Computed properties of MgHg2Zn3Te6 (Pmm2)

This crystal was modelled from MgCd2Zn3Te6 (Pmm2; itself made from CdTe by substitution) by replacing Cd by Hg.

We optimised the atoms and lattice with plane-wave HSE06 in our DFT code, keeping the symmetry. We then ran SCAN+rVV10 (VASP) on the result. For comparison we relaxed it with r2SCAN (our DFT code) and the machine-learned potential PET-OMat-S.

Computing times, on virtual CPUs of a shared AMD EPYC server
Method | k-points | One run
HSE06 (our DFT code) | 5×5×1 | 1.8 min on 2 CPUs
r2SCAN (our DFT code) | 5×5×1 | 87 s on 1 CPU
SCAN+rVV10 (VASP) | 5×5×1 | not given
SCAN (GPAW) | 5×5×1 | not given
DD-r2SCANH (our DFT code) | 3×3×1 | 70 s on 2 CPUs
PET-OMat-S | n/a | under 1 s on 1 CPU
One run is the wall time to compute the 12-atom cell from scratch, at fixed geometry with those k-points, plus any analysis of its bands, orbitals and charges, which differs between methods. One run of DD-r2SCANH (our DFT code) leaves out the run for its permittivity.

Spin-orbit coupling is left out of the properties listed below, though the crystal holds Hg and Te. SCAN+rVV10 is the meta-GGA SCAN with nonlocal correlation for dispersion forces. SCAN+rVV10 typically makes a semiconductor's gap 0.8 eV too narrow.

Property | Method and value
Band gap (eV) | HSE06 gives 1.31, r2SCAN gives 0.92, SCAN+rVV10 gives 0.58
Formation energy (eV/atom) | HSE06 gives −0.561, r2SCAN gives −0.506, PET-OMat-S gives −0.424
Volume per atom (Å³) | HSE06 gives 31.82, r2SCAN gives 31.62, PET-OMat-S gives 32.70
Bulk modulus (GPa) | PET-OMat-S gives 37
Harmonic-mean electron mass (m_e) | r2SCAN gives 0.086, SCAN+rVV10 gives 0.059
Harmonic-mean hole mass (m_e) | r2SCAN gives 0.21, SCAN+rVV10 gives 0.16

In HSE06 the gap is direct.

At 0 K, PBEsol in our DFT code finds no imaginary vibration at the zone centre.

The crystal is orthorhombic, Pmm2 (No. 25), with a = 4.476 Å, b = 4.481 Å, c = 19.043 Å. Its sites are Mg 1d (1/2, 1/2, 0.8258); Zn 1d (1/2, 1/2, 0.1697), 1d (1/2, 1/2, 0.5046), 1a (0, 0, 0.6606); Hg 1a (0, 0, 0.0024), 1a (0, 0, 0.3373); Te 1c (1/2, 0, 0.2468), 1b (0, 1/2, 0.4273), 1c (1/2, 0, 0.5824), 1b (0, 1/2, 0.7385), 1c (1/2, 0, 0.9119), 1b (0, 1/2, 0.0924). Mg has 4 Te at 2.78 to 2.79 Å; Zn has 4 Te at 2.68 to 2.69 Å; Hg has 4 Te at 2.82 Å.